Relaxed structures: IrPtNi2Si4

A uniaxial stress strained IrPtNi2Si4 along [001]. Positive strain is tensile. Indices refer to the conventional cell of the ordered crystal (Pm). The atoms and the rest of the lattice relaxed, so that the only stress is the imposed one.

IrPtNi2Si4 (Pm), relaxed in r2SCAN (VASP):
{"group": "Pm", "cell": {"a": 5.288, "b": 3.481, "c": 5.834, "beta": 90.28}, "sites": [["Ir", "1b", 0.4943, 0.5, 0.6909], ["Ni", "1a", 0.5016, 0, 0.3055], ["Ni", "1b", 0.9973, 0.5, 0.8028], ["Pt", "1a", 0.0042, 0, 0.1901], ["Si", "1a", 0.1832, 0, 0.5887], ["Si", "1a", 0.6723, 0, 0.9186], ["Si", "1b", 0.3303, 0.5, 0.0816], ["Si", "1b", 0.8167, 0.5, 0.4218]]}

IrPtNi2Si4 (Pm), -1% uniaxial strain along [001], relaxed in r2SCAN (VASP):
{"group": "Pm", "cell": {"a": 5.294, "b": 3.498, "c": 5.776, "beta": 90.28}, "sites": [["Ir", "1b", 0.494, 0.5, 0.69], ["Ni", "1a", 0.5017, 0, 0.3059], ["Ni", "1b", 0.9971, 0.5, 0.8033], ["Pt", "1a", 0.0046, 0, 0.1892], ["Si", "1a", 0.1829, 0, 0.5904], ["Si", "1a", 0.6712, 0, 0.9173], ["Si", "1b", 0.3308, 0.5, 0.0834], ["Si", "1b", 0.8177, 0.5, 0.4206]]}

IrPtNi2Si4 (Pm), -1% uniaxial strain along [001], relaxed in PBEsol (VASP):
{"group": "Pm", "cell": {"a": 5.273, "b": 3.502, "c": 5.734, "beta": 90.25}, "sites": [["Ir", "1b", 0.4916, 0.5, 0.6885], ["Ni", "1a", 0.5039, 0, 0.3076], ["Ni", "1b", 0.9945, 0.5, 0.8054], ["Pt", "1a", 0.0072, 0, 0.1875], ["Si", "1a", 0.181, 0, 0.5932], ["Si", "1a", 0.6731, 0, 0.914], ["Si", "1b", 0.3319, 0.5, 0.0862], ["Si", "1b", 0.8169, 0.5, 0.4174]]}

IrPtNi2Si4 (Pm), -0.5% uniaxial strain along [001], relaxed in r2SCAN (VASP):
{"group": "Pm", "cell": {"a": 5.291, "b": 3.489, "c": 5.805, "beta": 90.28}, "sites": [["Ir", "1b", 0.4942, 0.5, 0.6904], ["Ni", "1a", 0.5016, 0, 0.3057], ["Ni", "1b", 0.9972, 0.5, 0.8031], ["Pt", "1a", 0.0044, 0, 0.1896], ["Si", "1a", 0.183, 0, 0.5895], ["Si", "1a", 0.6718, 0, 0.918], ["Si", "1b", 0.3306, 0.5, 0.0825], ["Si", "1b", 0.8172, 0.5, 0.4213]]}

IrPtNi2Si4 (Pm), -0.5% uniaxial strain along [001], relaxed in PBEsol (VASP):
{"group": "Pm", "cell": {"a": 5.271, "b": 3.492, "c": 5.763, "beta": 90.25}, "sites": [["Ir", "1b", 0.4918, 0.5, 0.6889], ["Ni", "1a", 0.5038, 0, 0.3075], ["Ni", "1b", 0.9946, 0.5, 0.8053], ["Pt", "1a", 0.007, 0, 0.188], ["Si", "1a", 0.1811, 0, 0.5922], ["Si", "1a", 0.6736, 0, 0.9148], ["Si", "1b", 0.3317, 0.5, 0.0852], ["Si", "1b", 0.8164, 0.5, 0.4182]]}

IrPtNi2Si4 (Pm), +0.5% uniaxial strain along [001], relaxed in r2SCAN (VASP):
{"group": "Pm", "cell": {"a": 5.285, "b": 3.472, "c": 5.863, "beta": 90.29}, "sites": [["Ir", "1b", 0.4945, 0.5, 0.6913], ["Ni", "1a", 0.5015, 0, 0.3055], ["Ni", "1b", 0.9974, 0.5, 0.8026], ["Pt", "1a", 0.0041, 0, 0.1905], ["Si", "1a", 0.1833, 0, 0.5878], ["Si", "1a", 0.6729, 0, 0.9192], ["Si", "1b", 0.3301, 0.5, 0.0807], ["Si", "1b", 0.8162, 0.5, 0.4224]]}

IrPtNi2Si4 (Pm), +0.5% uniaxial strain along [001], relaxed in PBEsol (VASP):
{"group": "Pm", "cell": {"a": 5.265, "b": 3.474, "c": 5.821, "beta": 90.26}, "sites": [["Ir", "1b", 0.4923, 0.5, 0.6898], ["Ni", "1a", 0.5036, 0, 0.3073], ["Ni", "1b", 0.9949, 0.5, 0.8049], ["Pt", "1a", 0.0065, 0, 0.1889], ["Si", "1a", 0.1814, 0, 0.5904], ["Si", "1a", 0.6747, 0, 0.9161], ["Si", "1b", 0.3312, 0.5, 0.0832], ["Si", "1b", 0.8154, 0.5, 0.4195]]}

IrPtNi2Si4 (Pm), +1% uniaxial strain along [001], relaxed in r2SCAN (VASP):
{"group": "Pm", "cell": {"a": 5.282, "b": 3.464, "c": 5.893, "beta": 90.29}, "sites": [["Ir", "1b", 0.4947, 0.5, 0.6917], ["Ni", "1a", 0.5014, 0, 0.3053], ["Ni", "1b", 0.9975, 0.5, 0.8023], ["Pt", "1a", 0.0039, 0, 0.191], ["Si", "1a", 0.1835, 0, 0.587], ["Si", "1a", 0.6734, 0, 0.9199], ["Si", "1b", 0.3298, 0.5, 0.0799], ["Si", "1b", 0.8157, 0.5, 0.423]]}

IrPtNi2Si4 (Pm), +1% uniaxial strain along [001], relaxed in PBEsol (VASP):
{"group": "Pm", "cell": {"a": 5.264, "b": 3.464, "c": 5.85, "beta": 90.27}, "sites": [["Ir", "1b", 0.4925, 0.5, 0.6902], ["Ni", "1a", 0.5034, 0, 0.3071], ["Ni", "1b", 0.9951, 0.5, 0.8047], ["Pt", "1a", 0.0063, 0, 0.1893], ["Si", "1a", 0.1815, 0, 0.5894], ["Si", "1a", 0.6753, 0, 0.9168], ["Si", "1b", 0.331, 0.5, 0.0823], ["Si", "1b", 0.8149, 0.5, 0.4202]]}

IrPtNi2Si4 (Pm), +1% uniaxial strain along [001], other dimensions held, relaxed in r2SCAN (VASP):
{"group": "Pm", "cell": {"a": 5.288, "b": 3.481, "c": 5.893, "beta": 90.29}, "sites": [["Ir", "1b", 0.4951, 0.5, 0.6921], ["Ni", "1a", 0.5011, 0, 0.3052], ["Ni", "1b", 0.9978, 0.5, 0.802], ["Pt", "1a", 0.0035, 0, 0.1913], ["Si", "1a", 0.1842, 0, 0.5875], ["Si", "1a", 0.6734, 0, 0.9192], ["Si", "1b", 0.3293, 0.5, 0.0803], ["Si", "1b", 0.8156, 0.5, 0.4225]]}

IrPtNi2Si4 (Pm), +1% uniaxial strain along [001], other dimensions held, relaxed in PBEsol (VASP):
{"group": "Pm", "cell": {"a": 5.268, "b": 3.483, "c": 5.85, "beta": 90.26}, "sites": [["Ir", "1b", 0.4928, 0.5, 0.6906], ["Ni", "1a", 0.5031, 0, 0.307], ["Ni", "1b", 0.9954, 0.5, 0.8044], ["Pt", "1a", 0.006, 0, 0.1896], ["Si", "1a", 0.1823, 0, 0.59], ["Si", "1a", 0.6753, 0, 0.916], ["Si", "1b", 0.3305, 0.5, 0.0828], ["Si", "1b", 0.8147, 0.5, 0.4195]]}
